Relaxed structures: WMo2S4Se2

In WMo2S4Se2, every Mo atom was replaced by Ti, Zr, Sn or Ta. Each began in the structure of WMo2S4Se2, and the atoms and the lattice relaxed within its symmetry.

WMo2S4Se2 (P-6m2), unstable to distortion according to a learned potential, relaxed in r2SCAN+D3(BJ) (VASP):
{"group": "P-6m2", "cell": {"a": 3.212, "c": 19.422}, "sites": [["Mo", "2h", "1/3", "2/3", 0.3275], ["S", "2g", 0, 0, 0.2482], ["S", "2g", 0, 0, 0.4068], ["Se", "2h", "1/3", "2/3", 0.0874], ["W", "1a", 0, 0, 0]]}

WMo2S4Se2 (P-6m2), unstable to distortion according to a learned potential, relaxed in rev-vdW-DF2 (VASP):
{"group": "P-6m2", "cell": {"a": 3.211, "c": 19.441}, "sites": [["Mo", "2h", "1/3", "2/3", 0.3273], ["S", "2g", 0, 0, 0.2473], ["S", "2g", 0, 0, 0.4073], ["Se", "2h", "1/3", "2/3", 0.0886], ["W", "1a", 0, 0, 0]]}

WTi2S4Se2 (P-6m2), unstable to distortion according to a learned potential, relaxed in rev-vdW-DF2 (VASP):
{"group": "P-6m2", "cell": {"a": 3.315, "c": 18.807}, "sites": [["S", "2g", 0, 0, 0.2499], ["S", "2g", 0, 0, 0.4103], ["Se", "2h", "1/3", "2/3", 0.0894], ["Ti", "2h", "1/3", "2/3", 0.3308], ["W", "1a", 0, 0, 0]]}

WZr2S4Se2 (P-6m2), unstable to distortion according to a learned potential, relaxed in rev-vdW-DF2 (VASP):
{"group": "P-6m2", "cell": {"a": 3.468, "c": 19.093}, "sites": [["S", "2g", 0, 0, 0.2431], ["S", "2g", 0, 0, 0.4107], ["Se", "2h", "1/3", "2/3", 0.0852], ["W", "1a", 0, 0, 0], ["Zr", "2h", "1/3", "2/3", 0.3275]]}

WSn2S4Se2 (P-6m2), unstable to distortion according to a learned potential, relaxed in rev-vdW-DF2 (VASP):
{"group": "P-6m2", "cell": {"a": 3.502, "c": 19.227}, "sites": [["S", "2g", 0, 0, 0.235], ["S", "2g", 0, 0, 0.4048], ["Se", "2h", "1/3", "2/3", 0.0841], ["Sn", "2h", "1/3", "2/3", 0.3203], ["W", "1a", 0, 0, 0]]}

WTa2S4Se2 (P-6m2), unstable to distortion according to a learned potential, relaxed in rev-vdW-DF2 (VASP):
{"group": "P-6m2", "cell": {"a": 3.312, "c": 19.156}, "sites": [["S", "2g", 0, 0, 0.2467], ["S", "2g", 0, 0, 0.4107], ["Se", "2h", "1/3", "2/3", 0.0879], ["Ta", "2h", "1/3", "2/3", 0.329], ["W", "1a", 0, 0, 0]]}

WSn2S4Se2 (P-6m2), held on the lattice of WMo2S4Se2, relaxed in r2SCAN+D3(BJ) (VASP):
{"group": "P-6m2", "cell": {"a": 3.212, "c": 19.433}, "sites": [["S", "2g", 0, 0, 0.24], ["S", "2g", 0, 0, 0.4108], ["Se", "2h", "1/3", "2/3", 0.0873], ["Sn", "2h", "1/3", "2/3", 0.3255], ["W", "1a", 0, 0, 0]]}

WSn2S4Se2 (P-6m2), held on the lattice of WMo2S4Se2, relaxed in rev-vdW-DF2 (VASP):
{"group": "P-6m2", "cell": {"a": 3.211, "c": 19.459}, "sites": [["S", "2g", 0, 0, 0.2379], ["S", "2g", 0, 0, 0.4136], ["Se", "2h", "1/3", "2/3", 0.0885], ["Sn", "2h", "1/3", "2/3", 0.3259], ["W", "1a", 0, 0, 0]]}
